Relaxed structures: MnPdS2

Films of MnPdS2 with (11-20) faces were cut to different thicknesses. Each has the bulk's composition, and bare surfaces. Indices refer to the conventional cell of the ordered crystal (R-3m). The in-plane lattice was held at the bulk's, and all atoms relaxed.

MnPdS2 (R-3m), spin-polarized, relaxed in r2SCAN:
{"group": "R-3m", "cell": {"a": 3.366, "c": 21.632}, "sites": [["Mn", "3a", 0, 0, 0], ["Pd", "3b", 0, 0, 0.5], ["S", "6c", 0, 0, 0.395]]}

The (11-20) surface of MnPdS2 (R-3m), 4.7 Å film, spin-polarized, relaxed in r2SCAN:
12
Lattice="7.4661 -0.1526 0 -1.4015 5.6585 0 0 0 16.1112" pbc="T T F"
S 5.914 0.486 6.35
S 0.15 5.02 6.35
Mn -0.701 2.829 6.484
Pd 3.733 -0.076 6.775
Mn 0 0 8.056
S 0.909 2.127 8.056
Pd 3.032 2.753 8.056
S 5.156 3.379 8.056
Pd 3.733 -0.076 9.337
Mn -0.701 2.829 9.628
S 5.914 0.486 9.761
S 0.15 5.02 9.761

The (11-20) surface of MnPdS2 (R-3m), 4.7 Å film, spin-polarized, relaxed in PBEsol:
12
Lattice="7.4712 0 0 -1.2956 5.2307 0 0 0 16.1112" pbc="T T F"
S 5.899 0.672 6.406
S 0.276 4.559 6.406
Pd 3.736 0 6.753
Mn -0.648 2.615 6.836
Mn 0 0 8.056
S 0.999 1.97 8.056
Pd 3.088 2.615 8.056
S 5.176 3.26 8.056
Mn -0.648 2.615 9.275
Pd 3.736 0 9.358
S 5.899 0.672 9.705
S 0.276 4.559 9.705

The (11-20) surface of MnPdS2 (R-3m), 6.2 Å film, spin-polarized, relaxed in r2SCAN:
16
Lattice="7.4661 -0.1526 0 -1.4015 5.6585 0 0 0 17.6668" pbc="T T F"
S 5.886 0.541 6.258
S 0.179 4.965 6.258
Mn -0.701 2.829 6.469
Pd 3.733 -0.076 6.786
Mn 0 0 7.865
S 0.859 2.165 8.055
S 5.206 3.341 8.055
Pd 3.032 2.753 8.195
Pd 3.733 -0.076 9.472
S 5.907 0.512 9.612
S 0.158 4.994 9.612
Mn -0.701 2.829 9.802
Pd 3.032 2.753 10.881
Mn 0 0 11.198
S 0.88 2.136 11.409
S 5.185 3.37 11.409

The (11-20) surface of MnPdS2 (R-3m), 6.2 Å film, spin-polarized, relaxed in PBEsol:
16
Lattice="7.4712 0 0 -1.2956 5.2307 0 0 0 17.6668" pbc="T T F"
S 5.875 0.628 6.392
S 0.301 4.603 6.392
Mn -0.648 2.615 6.727
Pd 3.736 0 6.868
Mn 0 0 7.946
S 0.919 2.046 8.09
Pd 3.088 2.615 8.106
S 5.257 3.184 8.09
Pd 3.736 0 9.561
S 5.905 0.569 9.577
S 0.271 4.662 9.577
Mn -0.648 2.615 9.721
Pd 3.088 2.615 10.798
Mn 0 0 10.939
S 0.949 1.987 11.275
S 5.227 3.243 11.275

The (11-20) surface of MnPdS2 (R-3m), 7.8 Å film, spin-polarized, relaxed in r2SCAN:
20
Lattice="7.4661 -0.1526 0 -1.4015 5.6585 0 0 0 19.2225" pbc="T T F"
S 5.873 0.531 6.228
S 0.192 4.975 6.228
Mn -0.701 2.829 6.373
Pd 3.733 -0.076 6.865
Mn 0 0 7.817
S 0.873 2.159 7.964
S 5.192 3.346 7.964
Pd 3.032 2.753 8.227
Pd 3.733 -0.076 9.611
S 5.978 0.457 9.611
Mn -0.701 2.829 9.611
S 0.087 5.048 9.611
Pd 3.032 2.753 10.995
S 0.873 2.159 11.258
S 5.192 3.346 11.258
Mn 0 0 11.406
Pd 3.733 -0.076 12.358
Mn -0.701 2.829 12.85
S 5.873 0.531 12.995
S 0.192 4.975 12.995

The (11-20) surface of MnPdS2 (R-3m), 7.8 Å film, spin-polarized, relaxed in PBEsol:
20
Lattice="7.4712 0 0 -1.2956 5.2307 0 0 0 19.2225" pbc="T T F"
S 5.861 0.646 6.376
S 0.315 4.584 6.376
Mn -0.648 2.615 6.756
Pd 3.736 0 6.922
Mn 0 0 7.893
S 0.93 2.041 8.076
S 5.245 3.189 8.076
Pd 3.088 2.615 8.198
Pd 3.736 0 9.611
S 5.987 0.515 9.611
Mn -0.648 2.615 9.611
S 0.189 4.716 9.611
Pd 3.088 2.615 11.025
S 0.93 2.041 11.146
S 5.245 3.189 11.146
Mn 0 0 11.329
Pd 3.736 0 12.301
Mn -0.648 2.615 12.467
S 5.861 0.646 12.846
S 0.315 4.584 12.846

The (11-20) surface of MnPdS2 (R-3m), 9.3 Å film, spin-polarized, relaxed in r2SCAN:
24
Lattice="7.4661 -0.1526 0 -1.4015 5.6585 0 0 0 20.7781" pbc="T T F"
S 5.862 0.544 6.176
S 0.203 4.962 6.176
Mn -0.701 2.829 6.341
Pd 3.733 -0.076 6.858
Mn 0 0 7.734
S 0.879 2.158 7.922
S 5.185 3.348 7.922
Pd 3.032 2.753 8.246
S 5.96 0.469 9.532
S 0.104 5.037 9.532
Pd 3.733 -0.076 9.635
Mn -0.701 2.829 9.559
Pd 3.032 2.753 11.143
Mn 0 0 11.219
S 0.805 2.208 11.246
S 5.259 3.298 11.246
Pd 3.733 -0.076 12.532
S 5.886 0.519 12.856
S 0.178 4.987 12.856
Mn -0.701 2.829 13.044
Pd 3.032 2.753 13.92
Mn 0 0 14.437
S 0.903 2.133 14.602
S 5.161 3.373 14.602

The (11-20) surface of MnPdS2 (R-3m), 9.3 Å film, spin-polarized, relaxed in PBEsol:
24
Lattice="7.4712 0 0 -1.2956 5.2307 0 0 0 20.7781" pbc="T T F"
S 5.855 0.653 6.376
S 0.321 4.577 6.376
Mn -0.648 2.615 6.755
Pd 3.736 0 6.974
Mn 0 0 7.894
S 0.942 2.036 8.063
S 5.234 3.195 8.063
Pd 3.088 2.615 8.231
Mn -0.648 2.615 9.547
S 5.975 0.519 9.595
S 0.2 4.711 9.595
Pd 3.736 0 9.686
Pd 3.088 2.615 11.092
Mn 0 0 11.231
S 0.848 2.096 11.183
S 5.328 3.135 11.183
Pd 3.736 0 12.547
S 5.882 0.579 12.715
S 0.294 4.651 12.715
Mn -0.648 2.615 12.884
Pd 3.088 2.615 13.804
Mn 0 0 14.023
S 0.968 1.962 14.402
S 5.207 3.269 14.402
